YLu3Zn2In2 (P-4m2)

YLu3Zn2In2 was derived from Y2ZnIn (Fm-3m) by replacing 75% of the Y by Lu in an ordered pattern.

Method
Structure relaxed by PBEsol in a DFT program. Relaxed separately: the machine-learned potential PET-OMat-S and r2SCAN.

Computing times, on virtual CPUs of a shared Intel Xeon server
Method | k-points | One run
PBEsol | 7×7×5 | 2 min on 1 CPU
r2SCAN | 7×7×5 | 2.4 min on 1 CPU
PET-OMat-S | n/a | under 1 s on 1 CPU
One run is the wall time to compute the 8-atom cell from scratch, at fixed geometry with those k-points, plus any analysis of its bands, orbitals and charges, which differs between methods.

The density of states is a broadened average over interpolated bands, and can be 20% or more from the value at the Fermi level itself.

Properties
Property | Method and value
Formation energy (eV/atom) | PBEsol gives −0.394, PET-OMat-S gives −0.388, r2SCAN gives −0.452
Volume per atom (Å³) | PBEsol gives 22.58, PET-OMat-S gives 23.66, r2SCAN gives 23.26
Bulk modulus (GPa) | PBEsol gives 71, PET-OMat-S gives 62, r2SCAN gives 69
Density of states within 0.4 eV of E_F (states/eV per atom) | PBEsol gives 0.64, r2SCAN gives 0.57
Shear modulus (GPa) | PBEsol gives 35, PET-OMat-S gives 27, r2SCAN gives 36
Debye temperature from elasticity (K) | PBEsol gives 233, PET-OMat-S gives 207, r2SCAN gives 236

It has no band gap in PBEsol, and the states at the Fermi level are mainly Lu d and Y d.

Stability
At 0 K, PBEsol finds no imaginary vibration at the zone centre.

Structure
The crystal is tetragonal (P-4m2). Its primitive cell in fractional coordinates:
a, b, c = 5.035, 5.035, 7.123 Å; α, β, γ = 90°, 90°, 90°
Zn 0 0 0.9932
Zn 0.5 0.5 0.5068
Y 0 0.5 0.25
Lu 0.5 0 0.75
Lu 0 0.5 0.75
Lu 0.5 0 0.25
In 0 0 0.5046
In 0.5 0.5 0.9954